Ru3IrO8 (C2/m)

The starting structure is that of RuO2 (P4_2/mnm), with 1/4 of the Ru replaced by Ir in one ordered arrangement.

We optimised the atoms and lattice with plane-wave PBE in VASP, keeping the symmetry. We then ran r2SCAN (VASP) on the result. For comparison we relaxed it with the machine-learned potential PET-OMAD-S.

Computing times, on virtual CPUs of a shared server
Method | k-points | One run
PBE (VASP) | 6×6×7 | 2.4 min on 4 CPUs
r2SCAN (VASP) | 6×6×7 | 2.4 min on 8 CPUs
PET-OMAD-S | n/a | under 1 s on 1 CPU
One run is the wall time to compute the 12-atom cell from scratch, at fixed geometry with those k-points, plus any analysis of its bands, orbitals and charges, which differs between methods.

The density of states is a broadened average over interpolated bands, and can be 20% or more from the value at the Fermi level itself.

data_Ru3IrO8
_symmetry_space_group_name_H-M 'C2/m'
_symmetry_Int_Tables_number 12
_cell_length_a 9.046
_cell_length_b 6.288
_cell_length_c 4.524
_cell_angle_alpha 90
_cell_angle_beta 90.01
_cell_angle_gamma 90
loop_
_atom_site_label
_atom_site_fract_x
_atom_site_fract_y
_atom_site_fract_z
O1 0.153 0 0.8054
O2 0.0971 0.2484 0.3058
O3 0.3459 0 0.1909
Ru1 0 0 0.5
Ru2 0.25 0.25 0
Ir1 0 0.5 0.5

Property | Method and value
Formation energy (eV/atom) | PBE gives −1.004
Volume per atom (Å³) | PBE gives 10.72, PET-OMAD-S gives 10.35
Bulk modulus (GPa) | PET-OMAD-S gives 270
Density of states within 0.4 eV of E_F (states/eV per atom) | PBE gives 0.58, r2SCAN gives 0.51

It has no band gap in PBE, and the states at the Fermi level are mainly Ru d and O p. The tight-binding model GFN1-xTB disagrees on the bulk modulus, giving 172 GPa.

At 0 K, PET-OMAD-S finds no imaginary vibration at the zone centre.